Relaxed structures: Ba2S

In Ba2S, one S atom in 8 was replaced by P or Se. All runs used one cell of 24 atoms, in which the atoms and the lattice relaxed.

Ba2S (P4/nmm), relaxed in BEEF-vdW (VASP):
{"group": "P4/nmm", "origin": 2, "cell": {"a": 4.571, "c": 12.735}, "sites": [["Ba", "2c", 0.25, 0.25, 0.1239], ["Ba", "2c", 0.25, 0.25, 0.6247], ["S", "2c", 0.25, 0.25, 0.8742]]}

Ba2S (P4/nmm), relaxed in HSE06 (our DFT code):
{"group": "P4/nmm", "origin": 2, "cell": {"a": 4.554, "c": 12.848}, "sites": [["Ba", "2c", 0.25, 0.25, 0.1217], ["Ba", "2c", 0.25, 0.25, 0.6287], ["S", "2c", 0.25, 0.25, 0.8758]]}

P substituting for S in Ba2S (P4/nmm), 1 in 8, relaxed in r2SCAN (our DFT code):
{"group": "I4mm", "cell": {"a": 9.151, "c": 25.719}, "sites": [["Ba", "2a", 0, 0, 0.1905], ["Ba", "2a", 0, 0, 0.4347], ["Ba", "2a", 0, 0, 0.6915], ["Ba", "2a", 0, 0, 0.9359], ["Ba", "4b", 0, 0.5, 0.19], ["Ba", "4b", 0, 0.5, 0.4347], ["Ba", "8c", 0.2474, 0.2474, 0.8108], ["Ba", "8c", 0.2496, 0.2496, 0.5643], ["P", "2a", 0, 0, 0.8146], ["S", "2a", 0, 0, 0.3129], ["S", "4b", 0, 0.5, 0.3125], ["S", "8c", 0.2485, 0.2485, 0.1863]]}

P substituting for S in Ba2S (P4/nmm), 1 in 8, relaxed in PBEsol (our DFT code):
{"group": "I4mm", "cell": {"a": 8.978, "c": 25.057}, "sites": [["Ba", "2a", 0, 0, 0.19], ["Ba", "2a", 0, 0, 0.4353], ["Ba", "2a", 0, 0, 0.6908], ["Ba", "2a", 0, 0, 0.9372], ["Ba", "4b", 0, 0.5, 0.1896], ["Ba", "4b", 0, 0.5, 0.4349], ["Ba", "8c", 0.2482, 0.2482, 0.8109], ["Ba", "8c", 0.2494, 0.2494, 0.5639], ["P", "2a", 0, 0, 0.816], ["S", "2a", 0, 0, 0.3138], ["S", "4b", 0, 0.5, 0.3132], ["S", "8c", 0.2487, 0.2487, 0.1856]]}

P substituting for S in Ba2S (P4/nmm), 1 in 8, relaxed in BEEF-vdW (VASP):
{"group": "I4mm", "cell": {"a": 9.185, "c": 25.577}, "sites": [["Ba", "2a", 0, 0, 0.1897], ["Ba", "2a", 0, 0, 0.4363], ["Ba", "2a", 0, 0, 0.6909], ["Ba", "2a", 0, 0, 0.9371], ["Ba", "4b", 0, 0.5, 0.189], ["Ba", "4b", 0, 0.5, 0.4365], ["Ba", "8c", 0.2469, 0.2469, 0.8119], ["Ba", "8c", 0.2496, 0.2496, 0.5625], ["P", "2a", 0, 0, 0.8149], ["S", "2a", 0, 0, 0.3132], ["S", "4b", 0, 0.5, 0.3127], ["S", "8c", 0.2485, 0.2485, 0.1859]]}

P substituting for S in Ba2S (P4/nmm), 1 in 8, relaxed in HSE06 (our DFT code):
{"group": "I4mm", "cell": {"a": 9.151, "c": 25.754}, "sites": [["Ba", "2a", 0, 0, 0.1907], ["Ba", "2a", 0, 0, 0.4344], ["Ba", "2a", 0, 0, 0.6915], ["Ba", "2a", 0, 0, 0.9353], ["Ba", "4b", 0, 0.5, 0.1901], ["Ba", "4b", 0, 0.5, 0.4345], ["Ba", "8c", 0.2469, 0.2469, 0.8109], ["Ba", "8c", 0.2498, 0.2498, 0.5645], ["P", "2a", 0, 0, 0.814], ["S", "2a", 0, 0, 0.3126], ["S", "4b", 0, 0.5, 0.3122], ["S", "8c", 0.2483, 0.2483, 0.1866]]}

Se substituting for S in Ba2S (P4/nmm), 1 in 8, relaxed in r2SCAN (our DFT code):
{"group": "I4mm", "cell": {"a": 9.142, "c": 25.683}, "sites": [["Ba", "2a", 0, 0, 0.1883], ["Ba", "2a", 0, 0, 0.4362], ["Ba", "2a", 0, 0, 0.6869], ["Ba", "2a", 0, 0, 0.94], ["Ba", "4b", 0, 0.5, 0.1894], ["Ba", "4b", 0, 0.5, 0.4354], ["Ba", "8c", 0.2469, 0.2469, 0.3104], ["Ba", "8c", 0.2496, 0.2496, 0.5644], ["S", "2a", 0, 0, 0.3123], ["S", "4b", 0, 0.5, 0.3125], ["S", "8c", 0.2497, 0.2497, 0.1872], ["Se", "2a", 0, 0, 0.8137]]}

Se substituting for S in Ba2S (P4/nmm), 1 in 8, relaxed in PBEsol (our DFT code):
{"group": "I4mm", "cell": {"a": 8.97, "c": 25.015}, "sites": [["Ba", "2a", 0, 0, 0.1882], ["Ba", "2a", 0, 0, 0.4363], ["Ba", "2a", 0, 0, 0.6868], ["Ba", "2a", 0, 0, 0.9408], ["Ba", "4b", 0, 0.5, 0.1892], ["Ba", "4b", 0, 0.5, 0.4358], ["Ba", "8c", 0.2467, 0.2467, 0.3105], ["Ba", "8c", 0.2494, 0.2494, 0.5641], ["S", "2a", 0, 0, 0.3131], ["S", "4b", 0, 0.5, 0.3134], ["S", "8c", 0.2497, 0.2497, 0.1863], ["Se", "2a", 0, 0, 0.8147]]}

Se substituting for S in Ba2S (P4/nmm), 1 in 8, relaxed in BEEF-vdW (VASP):
{"group": "I4mm", "cell": {"a": 9.179, "c": 25.548}, "sites": [["Ba", "2a", 0, 0, 0.187], ["Ba", "2a", 0, 0, 0.4381], ["Ba", "2a", 0, 0, 0.6855], ["Ba", "2a", 0, 0, 0.942], ["Ba", "4b", 0, 0.5, 0.1883], ["Ba", "4b", 0, 0.5, 0.4373], ["Ba", "8c", 0.2466, 0.2466, 0.3115], ["Ba", "8c", 0.2495, 0.2495, 0.5626], ["S", "2a", 0, 0, 0.3124], ["S", "4b", 0, 0.5, 0.3128], ["S", "8c", 0.2496, 0.2496, 0.1869], ["Se", "2a", 0, 0, 0.8139]]}

Se substituting for S in Ba2S (P4/nmm), 1 in 8, relaxed in HSE06 (our DFT code):
{"group": "I4mm", "cell": {"a": 9.143, "c": 25.76}, "sites": [["Ba", "2a", 0, 0, 0.1882], ["Ba", "2a", 0, 0, 0.4362], ["Ba", "2a", 0, 0, 0.6868], ["Ba", "2a", 0, 0, 0.9397], ["Ba", "4b", 0, 0.5, 0.1894], ["Ba", "4b", 0, 0.5, 0.4352], ["Ba", "8c", 0.2468, 0.2468, 0.3105], ["Ba", "8c", 0.2497, 0.2497, 0.5646], ["S", "2a", 0, 0, 0.3116], ["S", "4b", 0, 0.5, 0.3119], ["S", "8c", 0.2496, 0.2496, 0.1877], ["Se", "2a", 0, 0, 0.813]]}
